LaPtSi2 (R-3m)

LaPtSi2 was built from LaRhSi2 (C2/m) by replacing Rh by Pt.

How was it computed?
Structure relaxed by r2SCAN in our DFT code. Relaxed separately: PBEsol (our DFT code).

Computing times, on virtual CPUs of a shared AMD EPYC server
Method | k-points | One run
r2SCAN (our DFT code) | 11×11×11 | 40 s on 1 CPU
PBEsol (our DFT code) | 11×11×11 | 24 s on 1 CPU
r2SCAN+rVV10 (VASP) | 11×11×11 | not given
HSE06 (our DFT code) | 9×9×9 | 36 s on 4 CPUs
One run is the wall time to compute the 4-atom cell from scratch, at fixed geometry with those k-points, plus any analysis of its bands, orbitals and charges, which differs between methods.

The plasma energy is the unscreened one, from the bands' slopes on the Fermi surface, which was sampled on a fine grid of its own, and not on the k-mesh. It is not the plasmon's energy, which is shifted by transitions between bands. Among metals that have been measured, Drude fits to optical data mostly come within 10% of such values for simple and noble metals. They are up to about 40% lower for transition metals and their compounds, and lower still for strongly correlated ones. The mean over directions is a root mean square. Spin-orbit coupling can matter with Pt: in tests on metals with 5d elements, it lowered the plasma energy by 5% typically and 17% at most. The resistivity is only the part that phonons cause in a perfect, ordered crystal, by the Boltzmann equation with harmonic phonons and no thermal expansion. In tests, half of 74 compounds measured 1.1 to 2 times r2SCAN's value, or 1.2 to 2.1 times PBEsol's, in part from their defects. A quarter measured more, carbides often several times as much, and a few about a third less than was computed. Spin-orbit coupling is left out, and can matter with Pt: in tests with Ta, W, Re, Ir and Pt, leaving it out put the resistivity 4 to 36% low. The mean over directions is the inverse of the mean conductivity, and is near a polycrystal's value.

Where are the atoms?
data_LaPtSi2
_symmetry_space_group_name_H-M 'R-3m'
_symmetry_Int_Tables_number 166
_cell_length_a 4.109
_cell_length_b 4.109
_cell_length_c 16.284
_cell_angle_alpha 90
_cell_angle_beta 90
_cell_angle_gamma 120
loop_
_atom_site_label
_atom_site_fract_x
_atom_site_fract_y
_atom_site_fract_z
Si1 0 0 0.212
Pt1 0 0 0.5
La1 0 0 0

What is known of its stability?
At 0 K, r2SCAN finds no imaginary vibration in a supercell of 256 atoms.

What does the calculation predict?
Formation energy (eV/atom): r2SCAN gives −1.015, PBEsol gives −1.006
Volume per atom (Å³): r2SCAN gives 19.84, PBEsol gives 19.28
Resistivity from phonons at 300 K (mean over directions), in μΩ cm: r2SCAN gives 23.5, PBEsol gives 22.2
Drude plasma energy (mean over directions), in eV: r2SCAN gives 4.13, PBEsol gives 4.22

It has no band gap in r2SCAN. It has none in HSE06 either.